Relaxed structures: MgSiO3

One point defect at a time was put into MgSiO3: O vacancy (next to 2 Si); Mg vacancy; Si vacancy. The perfect cell has 40 atoms. Its lattice was held, and the atoms relaxed.

A neutral O vacancy (next to 2 Si) in MgSiO3 (Pnma), 40-atom cell, relaxed in LDA (VASP):
39
Lattice="-4.9089 0 -4.7475 4.9089 0 -4.7475 0 -6.8629 0" pbc="T T T"
O -1.469 -0.379 -8.055
O -1.47 -3.062 -8.046
O -0.166 -5.142 -7.634
Mg 2.177 -1.726 -7.181
Si -0.001 -3.426 -7.125
Si 0.016 0 -7.134
Mg -2.159 -5.153 -7.039
O 0.183 -1.719 -6.622
O 1.483 -6.489 -6.195
O 1.468 -3.802 -6.197
O -0.992 -6.496 -5.676
O 3.947 -6.513 -5.652
O -0.987 -3.812 -5.68
O 3.913 -3.824 -5.685
O -2.278 -1.732 -5.261
O 2.639 -1.718 -5.241
Mg -4.624 -5.136 -4.832
Mg 0.28 -5.148 -4.822
Si -2.456 -3.429 -4.753
Si 2.464 -3.43 -4.746
Mg -0.291 -1.71 -4.675
Mg 4.663 -1.618 -4.653
Si -2.494 -0.016 -4.727
Si 2.453 -0.002 -4.746
O 2.279 -5.151 -4.244
O -2.648 -5.142 -4.243
O 0.984 -3.06 -3.82
O -3.922 -3.011 -3.822
O 0.982 -0.378 -3.822
O -1.468 -3.061 -3.305
O -1.478 -0.384 -3.291
O -0.185 -5.155 -2.876
Mg 2.163 -1.724 -2.457
Si -0.003 -3.434 -2.372
Si -0.001 -0.003 -2.376
Mg -2.176 -5.141 -2.307
O 0.175 -1.722 -1.869
O 1.461 -6.495 -1.457
O 1.462 -3.817 -1.445

A neutral Mg vacancy in MgSiO3 (Pnma), 40-atom cell, spin-polarized, relaxed in LDA (VASP):
39
Lattice="-4.9089 0 -4.7475 4.9089 0 -4.7475 0 -6.8629 0" pbc="T T T"
O -1.465 -3.058 -8.05
O -1.465 -0.374 -8.05
O -0.177 -5.147 -7.614
Mg 2.172 -1.716 -7.196
Si -0.002 -6.853 -7.128
Si -0.002 -3.442 -7.128
Mg -2.19 -5.147 -7.033
O 0.155 -1.716 -6.614
O 1.419 -6.522 -6.132
O 1.419 -3.773 -6.132
O -0.992 -6.487 -5.684
O -0.992 -3.807 -5.684
O 3.968 -6.548 -5.638
O 3.968 -3.746 -5.638
O 2.624 -1.716 -5.251
O -2.289 -1.716 -5.243
Si 2.483 -6.834 -4.769
Mg -4.659 -5.147 -4.808
Mg 0.305 -5.147 -4.838
Si 2.483 -3.46 -4.769
Si -2.451 -6.858 -4.726
Si -2.451 -3.436 -4.726
Mg -0.274 -1.716 -4.66
Mg 4.639 -1.716 -4.7
O -2.66 -5.147 -4.367
O 2.32 -5.147 -4.247
O -3.911 -3.054 -3.795
O 1.002 -3.075 -3.812
O -3.911 -0.378 -3.795
O 1.002 -0.356 -3.812
O -1.455 -3.043 -3.332
O -1.455 -0.389 -3.332
O -0.107 -5.147 -2.875
Mg 2.151 -1.716 -2.451
Si -0.062 -6.819 -2.375
Si -0.062 -3.475 -2.375
O 0.153 -1.716 -1.924
O 1.468 -6.522 -1.45
O 1.468 -3.772 -1.45

A neutral Si vacancy in MgSiO3 (Pnma), 40-atom cell, spin-polarized, relaxed in LDA (VASP):
39
Lattice="-4.9089 0 -4.7475 4.9089 0 -4.7475 0 -6.8629 0" pbc="T T T"
O -1.44 -0.439 -8.078
O -0.207 -5.313 -7.735
Mg 2.015 -1.969 -7.178
Mg -2.015 -4.894 -7.065
Si 0 0 -7.121
O 0.207 -1.55 -6.508
O 1.44 -6.424 -6.164
O 1.595 -3.845 -6.146
O 3.907 -6.451 -5.692
O -1.01 -6.422 -5.67
O 3.967 -3.771 -5.651
O -1.073 -3.866 -5.591
O -2.235 -1.701 -5.269
O 2.61 -1.685 -5.287
Mg 0.32 -5.047 -4.897
Mg -4.617 -5.108 -4.848
Si -2.454 -3.431 -4.748
Si 2.454 -3.431 -4.748
Si -2.454 0 -4.748
Si 2.454 0 -4.748
Mg -0.292 -1.755 -4.647
Mg 4.589 -1.816 -4.598
O -2.674 -5.161 -4.226
O 2.299 -5.178 -4.209
O -3.836 -2.997 -3.904
O 0.941 -3.092 -3.844
O -3.899 -0.441 -3.825
O 1.002 -0.412 -3.803
O -1.458 -3.066 -3.276
O 3.314 -3.018 -3.35
O -1.478 -0.385 -3.301
O -0.179 -5.153 -2.895
Si 0 -3.431 -2.374
Mg 2.154 -1.681 -2.417
Si 0 0 -2.374
Mg -2.154 -5.182 -2.331
O 0.179 -1.71 -1.853
O 1.458 -3.797 -1.472
O 1.478 -6.478 -1.446
